Relaxed structures: ZrGeSiO6

Hydrostatic pressure was applied to ZrGeSiO6. The atoms and the lattice relaxed at each pressure.

ZrGeSiO6 (P2), at 5 GPa, relaxed in PBE (VASP):
{"group": "P2", "cell": {"a": 5.235, "b": 6.123, "c": 5.576, "beta": 117.44}, "sites": [["Ge", "1b", 0, 0.6766, 0.5], ["O", "2e", 0.1728, 0.5145, 0.7851], ["O", "2e", 0.2202, 0.8414, 0.4227], ["O", "2e", 0.4186, 0.1448, 0.2379], ["Si", "1d", 0.5, 0.9924, 0.5], ["Zr", "1c", 0.5, 0.3295, 0]]}

ZrGeSiO6 (P2), at 10 GPa, relaxed in PBE (VASP):
{"group": "P2", "cell": {"a": 5.081, "b": 6.181, "c": 5.358, "beta": 117.05}, "sites": [["Ge", "1d", 0.5, 0.324, 0.5], ["O", "2e", 0.1719, 0.8549, 0.7699], ["O", "2e", 0.2039, 0.1553, 0.416], ["O", "2e", 0.3676, 0.4879, 0.2082], ["Si", "1b", 0, 0.0057, 0.5], ["Zr", "1c", 0.5, 0.6741, 0]]}
